Computed properties of NaTlAs (C2/m)

NaTlAs was modelled from NaInSb (P1) by replacing Sb by As, then replacing In by Tl.

Method
The geometry is from r2SCAN (VASP, 450 eV cutoff) under symmetry constraints. Values from PBEsol (VASP) and the machine-learned potential PET-MAD-S 1.6 follow a separate relaxation.

Computing times, on virtual CPUs of a shared Intel Xeon server
Method | k-points | One run
r2SCAN (VASP) | 9×9×9 | not given
r2SCAN (GPAW) | 9×9×9 | 11 min on 8 CPUs
PBEsol (VASP) | 9×9×9 | not given
TM (VASP) | 9×9×9 | not given
r2SCAN+D3(BJ) (VASP) | 9×9×9 | not given
HSE06 (VASP) | 5×5×5 | not given
PET-MAD-S 1.6 | n/a | under 1 s on 1 CPU
One run is the wall time to compute the 6-atom cell from scratch, at fixed geometry with those k-points, plus any analysis of its bands, orbitals and charges, which differs between methods.

The density of states is a broadened average over interpolated bands, and can be 20% or more from the value at the Fermi level itself.

Structure
The crystal is monoclinic (C2/m). Its primitive cell in extended XYZ format, in Å:
6
Lattice="1.612 -4.2761 0.0054 6.0439 -0.1636 -0.1793 2.1321 -1.6304 6.1354" pbc="T T T"
Na 8.335 -2.628 5.621
Na 3.338 -2.075 1.487
Tl 5.083 -3.856 4.136
Tl 8.202 -5.123 2.977
As 6.86 -5.625 5.72
As 6.424 -3.353 1.393

Stability
At 0 K, PET-MAD-S 1.6 finds almost no stiffness against one strain.

Properties
Property | r2SCAN | PBEsol | PET-MAD-S 1.6
Formation energy (eV/atom) | −0.280 | −0.189 | −0.296
Volume per atom (Å³) | 26.34 | 25.62 | 26.27
Density of states at E_F (states/eV per atom) | 0.34 | 0.35 | n/a

It has no band gap in r2SCAN.